Relaxed structures: BaRuO3

In BaRuO3, one Ru atom in 6 (site 2 of 2) was replaced by Ti, Cu or Sn. All runs used one cell of 30 atoms, in which the atoms and the lattice relaxed.

Ti substituting for Ru (site 2 of 2) in BaRuO3 (P63/mmc), 1 in 6, spin-polarized, relaxed in r2SCAN (doubtful: the cells may be in different spin or electronic states, so their differences needn't come from the stated change):
30
Lattice="5.7374 0 0 -2.8687 4.9687 0 0 0 14.0831" pbc="T T T"
Ru 0 0 0.001
O 1.414 0.816 1.122
O 4.324 0.816 1.122
O 2.869 3.336 1.122
Ba 0 3.312 1.267
Ru 2.869 1.656 2.182
Ba 0 0 3.508
O 2.869 0.153 3.526
O 1.567 2.408 3.526
O 4.17 2.408 3.526
Ru 2.869 1.656 4.865
Ba 0 3.312 5.692
O 1.421 0.82 5.949
O 4.317 0.82 5.949
O 2.869 3.328 5.949
Ru 0 0 7.051
O 0 1.67 8.209
O -1.422 4.134 8.209
O 1.422 4.134 8.209
Ba 2.869 1.656 8.328
Ti 0 3.312 9.139
Ba 0 0 10.585
O -1.292 2.567 10.577
O 1.292 2.567 10.577
O 0 4.804 10.577
Ru 0 3.312 11.857
Ba 2.869 1.656 12.789
O 0 1.657 12.93
O -1.434 4.14 12.93
O 1.434 4.14 12.93

Ti substituting for Ru (site 2 of 2) in BaRuO3 (P63/mmc), 1 in 6, spin-polarized, relaxed in PBEsol:
30
Lattice="5.6794 0 0 -2.8397 4.9185 0 0 0 13.9126" pbc="T T T"
Ru 0 0 -0.001
O 1.402 0.81 1.136
O 4.277 0.81 1.136
O 2.84 3.3 1.136
Ba 0 3.279 1.228
Ru 2.84 1.64 2.21
Ba 0 0 3.466
O 2.84 0.102 3.478
O 1.508 2.408 3.478
O 4.171 2.408 3.478
Ru 2.84 1.64 4.747
Ba 0 3.279 5.658
O 1.417 0.818 5.852
O 4.263 0.818 5.852
O 2.84 3.283 5.852
Ru 0 0 6.954
O 0 1.642 8.092
O -1.417 4.097 8.092
O 1.418 4.097 8.092
Ba 2.84 1.64 8.232
Ti 0 3.279 9.065
O -1.3 2.528 10.441
O 1.3 2.528 10.441
O 0 4.78 10.441
Ba 0 0 10.453
Ru 0 3.279 11.72
Ba 2.84 1.64 12.613
O 0 1.618 12.797
O -1.438 4.109 12.797
O 1.438 4.109 12.797

Ti substituting for Ru (site 2 of 2) in BaRuO3 (P63/mmc), 1 in 6, spin-polarized, relaxed in HSE06 (doubtful: the cells may be in different spin or electronic states, so their differences needn't come from the stated change):
30
Lattice="5.7246 0 0 -2.8623 4.9576 0 0 0 14.0673" pbc="T T T"
O 1.414 0.817 1.074
O 4.31 0.817 1.074
O 2.862 3.325 1.074
Ba 0 3.305 1.26
Ru 2.862 1.653 2.181
Ba 0 0 3.498
O 2.862 0.186 3.53
O 1.592 2.386 3.53
O 4.132 2.386 3.53
Ru 2.862 1.653 4.876
Ba 0 3.305 5.689
O 1.428 0.824 5.972
O 4.297 0.824 5.972
O 2.862 3.309 5.972
Ru 0 0 7.048
O 0 1.676 8.212
O -1.411 4.12 8.212
O 1.411 4.12 8.212
Ba 2.862 1.653 8.304
Ti 0 3.305 9.111
Ba 0 0 10.567
O -1.276 2.569 10.583
O 1.276 2.569 10.583
O 0 4.778 10.583
Ru 0 3.305 11.84
Ba 2.862 1.653 12.787
O 0 1.672 12.902
O -1.414 4.121 12.902
O 1.414 4.121 12.902
Ru 0 0 14.064

Cu substituting for Ru (site 2 of 2) in BaRuO3 (P63/mmc), 1 in 6, spin-polarized, relaxed in PBEsol:
30
Lattice="5.6671 0 0 -2.8336 4.9079 0 0 0 14.0005" pbc="T T T"
O 1.395 0.805 1.132
O 4.272 0.805 1.132
O 2.834 3.297 1.132
Ba 0 3.272 1.233
Ru 2.834 1.636 2.24
Ba 0 0 3.483
O 2.834 0.096 3.483
O 1.5 2.406 3.483
O 4.167 2.406 3.483
Ru 2.834 1.636 4.748
O 1.415 0.817 5.821
O 4.252 0.817 5.821
Ba 0 3.272 5.826
O 2.834 3.274 5.821
Ru 0 0 6.967
O 0 1.552 8.079
O -1.489 4.132 8.079
O 1.489 4.132 8.079
Ba 2.834 1.636 8.388
Cu 0 3.272 9.075
Ba 0 0 10.442
O -1.324 2.507 10.626
O 1.324 2.507 10.626
O 0 4.801 10.626
Ru 0 3.272 11.748
Ba 2.834 1.636 12.725
O 0 1.618 12.907
O -1.433 4.099 12.907
O 1.433 4.099 12.907
Ru 0 0 13.991

Cu substituting for Ru (site 2 of 2) in BaRuO3 (P63/mmc), 1 in 6, spin-polarized, relaxed in HSE06 (doubtful: the cells may be in different spin or electronic states, so their differences needn't come from the stated change):
30
Lattice="5.7192 0 0 -2.8596 4.953 0 0 0 14.2288" pbc="T T T"
O 1.377 0.795 1.121
O 4.342 0.795 1.121
O 2.86 3.363 1.121
Ba 0 3.302 1.223
Ru 2.86 1.651 2.242
Ba 0 0 3.513
O 2.86 0.158 3.581
O 1.566 2.398 3.581
O 4.153 2.398 3.581
Ru 2.86 1.651 4.858
O 1.445 0.834 5.899
O 4.274 0.834 5.899
Ba 0 3.302 5.884
O 2.86 3.284 5.899
Ru 0 0 7.122
O 0 1.548 8.14
O -1.519 4.179 8.14
O 1.519 4.179 8.14
Ba 2.86 1.651 8.546
Cu 0 3.302 9.208
Ba 0 0 10.7
O -1.336 2.531 10.859
O 1.336 2.531 10.859
O 0 4.845 10.859
Ru 0 3.302 11.899
Ba 2.86 1.651 12.972
O 0 1.615 13.117
O -1.461 4.146 13.117
O 1.461 4.146 13.117
Ru 0 0 14.227

Sn substituting for Ru (site 2 of 2) in BaRuO3 (P63/mmc), 1 in 6, relaxed in r2SCAN:
30
Lattice="5.7516 0 0 -2.8758 4.9811 0 0 0 14.1227" pbc="T T T"
Ru 0 0 0.007
O 1.413 0.816 1.157
O 4.339 0.816 1.157
O 2.876 3.35 1.157
Ba 0 3.321 1.28
Ru 2.876 1.66 2.255
Ba 0 0 3.481
O 2.876 0.117 3.526
O 1.539 2.432 3.526
O 4.212 2.432 3.526
Ru 2.876 1.66 4.792
Ba 0 3.321 5.724
O 1.44 0.831 5.884
O 4.312 0.831 5.884
O 2.876 3.319 5.884
Ru 0 0 6.947
O 0 1.614 8.163
O -1.478 4.174 8.163
O 1.478 4.174 8.163
Ba 2.876 1.66 8.294
Sn 0 3.321 9.241
Ba 0 0 10.622
O -1.321 2.558 10.673
O 1.321 2.558 10.673
O 0 4.847 10.673
Ru 0 3.321 12
Ba 2.876 1.66 12.834
O 0 1.622 13.031
O -1.471 4.17 13.031
O 1.471 4.17 13.031

Sn substituting for Ru (site 2 of 2) in BaRuO3 (P63/mmc), 1 in 6, relaxed in PBEsol:
30
Lattice="5.705 0 0 -2.8525 4.9407 0 0 0 14.0646" pbc="T T T"
Ru 0 0 0.015
O 1.399 0.808 1.157
O 4.306 0.808 1.157
O 2.853 3.325 1.157
Ba 0 3.294 1.269
Ru 2.853 1.647 2.235
Ba 0 0 3.463
O 2.852 0.111 3.507
O 1.523 2.415 3.507
O 4.182 2.415 3.507
Ru 2.853 1.647 4.775
Ba 0 3.294 5.693
O 1.428 0.825 5.857
O 4.277 0.825 5.857
O 2.852 3.291 5.857
Ru 0 0 6.911
O 0 1.588 8.125
O -1.477 4.147 8.125
O 1.477 4.147 8.125
Ba 2.853 1.647 8.244
Sn 0 3.294 9.206
Ba 0 0 10.594
O -1.322 2.531 10.642
O 1.322 2.531 10.642
O 0 4.82 10.642
Ru 0 3.294 11.956
Ba 2.853 1.647 12.782
O 0 1.605 12.976
O -1.463 4.138 12.976
O 1.463 4.138 12.976

Sn substituting for Ru (site 2 of 2) in BaRuO3 (P63/mmc), 1 in 6, relaxed in HSE06:
30
Lattice="5.7402 0 0 -2.8701 4.9711 0 0 0 13.9813" pbc="T T T"
Ru 0 0 0.01
O 1.418 0.819 1.123
O 4.322 0.819 1.123
O 2.87 3.334 1.123
Ba 0 3.314 1.267
Ru 2.87 1.657 2.274
Ba 0 0 3.416
O 2.87 0.107 3.509
O 1.528 2.432 3.509
O 4.212 2.432 3.509
Ru 2.87 1.657 4.725
Ba 0 3.314 5.652
O 1.437 0.83 5.842
O 4.303 0.83 5.842
O 2.87 3.312 5.842
Ru 0 0 6.862
O 0 1.611 8.063
O -1.475 4.165 8.063
O 1.475 4.165 8.063
Ba 2.87 1.657 8.23
Sn 0 3.314 9.146
Ba 0 0 10.52
O -1.314 2.556 10.573
O 1.314 2.556 10.573
O 0 4.831 10.573
Ru 0 3.314 11.887
Ba 2.87 1.657 12.72
O 0 1.615 12.896
O -1.472 4.164 12.896
O 1.472 4.164 12.896
